Relaxed structures: Bi2TeI

Biaxial strain was applied to Bi2TeI in the (0001) plane. Positive strain is tensile. Indices refer to the conventional cell of the ordered crystal (R-3m). The atoms and the rest of the lattice relaxed, so that the only stress is the imposed one.

Bi2TeI (R-3m), relaxed in PBE+D3(BJ) (VASP):
{"group": "R-3m", "cell": {"a": 4.394, "c": 52.546}, "sites": [["Bi", "6c", 0, 0, 0.3174], ["Bi", "6c", 0, 0, 0.442], ["I", "6c", 0, 0, 0.0691], ["Te", "6c", 0, 0, 0.1924]]}

Bi2TeI (R-3m), relaxed in PBE+D3 (CP2K):
{"group": "R-3m", "cell": {"a": 4.437, "c": 54.134}, "sites": [["Bi", "6c", 0, 0, 0.3179], ["Bi", "6c", 0, 0, 0.4419], ["I", "6c", 0, 0, 0.0704], ["Te", "6c", 0, 0, 0.1936]]}

Bi2TeI (R-3m), -1.2% biaxial strain in the (0001) plane, relaxed in PBE+D3(BJ) (VASP):
{"group": "R-3m", "cell": {"a": 4.342, "c": 53.328}, "sites": [["Bi", "6c", 0, 0, 0.3173], ["Bi", "6c", 0, 0, 0.4419], ["I", "6c", 0, 0, 0.0692], ["Te", "6c", 0, 0, 0.1924]]}

Bi2TeI (R-3m), -1.2% biaxial strain in the (0001) plane, relaxed in PBE+D3 (CP2K):
{"group": "R-3m", "cell": {"a": 4.384, "c": 55.145}, "sites": [["Bi", "6c", 0, 0, 0.3179], ["Bi", "6c", 0, 0, 0.4418], ["I", "6c", 0, 0, 0.0706], ["Te", "6c", 0, 0, 0.1938]]}

Bi2TeI (R-3m), -2.4% biaxial strain in the (0001) plane, relaxed in PBE+D3(BJ) (VASP):
{"group": "R-3m", "cell": {"a": 4.29, "c": 54.122}, "sites": [["Bi", "6c", 0, 0, 0.3173], ["Bi", "6c", 0, 0, 0.4419], ["I", "6c", 0, 0, 0.0692], ["Te", "6c", 0, 0, 0.1924]]}

Bi2TeI (R-3m), -2.4% biaxial strain in the (0001) plane, relaxed in PBE+D3 (CP2K):
{"group": "R-3m", "cell": {"a": 4.331, "c": 56.067}, "sites": [["Bi", "6c", 0, 0, 0.318], ["Bi", "6c", 0, 0, 0.4417], ["I", "6c", 0, 0, 0.0706], ["Te", "6c", 0, 0, 0.1939]]}

Bi2TeI (R-3m), -3.6% biaxial strain in the (0001) plane, relaxed in PBE+D3(BJ) (VASP):
{"group": "R-3m", "cell": {"a": 4.237, "c": 54.909}, "sites": [["Bi", "6c", 0, 0, 0.3173], ["Bi", "6c", 0, 0, 0.4418], ["I", "6c", 0, 0, 0.0693], ["Te", "6c", 0, 0, 0.1924]]}

Bi2TeI (R-3m), -3.6% biaxial strain in the (0001) plane, relaxed in PBE+D3 (CP2K):
{"group": "R-3m", "cell": {"a": 4.278, "c": 56.966}, "sites": [["Bi", "6c", 0, 0, 0.318], ["Bi", "6c", 0, 0, 0.4417], ["I", "6c", 0, 0, 0.0708], ["Te", "6c", 0, 0, 0.194]]}

Bi2TeI (R-3m), -3.6% biaxial strain in the (0001) plane, other dimensions held, relaxed in PBE+D3(BJ) (VASP) (doubtful):
{"group": "R-3m", "cell": {"a": 4.237, "c": 52.514}, "sites": [["Bi", "6c", 0, 0, 0.3168], ["Bi", "6c", 0, 0, 0.4418], ["I", "6c", 0, 0, 0.068], ["Te", "6c", 0, 0, 0.1913]]}

Bi2TeI (R-3m), -3.6% biaxial strain in the (0001) plane, other dimensions held, relaxed in PBE+D3 (CP2K):
{"group": "R-3m", "cell": {"a": 4.278, "c": 54.145}, "sites": [["Bi", "6c", 0, 0, 0.3173], ["Bi", "6c", 0, 0, 0.4419], ["I", "6c", 0, 0, 0.0694], ["Te", "6c", 0, 0, 0.1924]]}
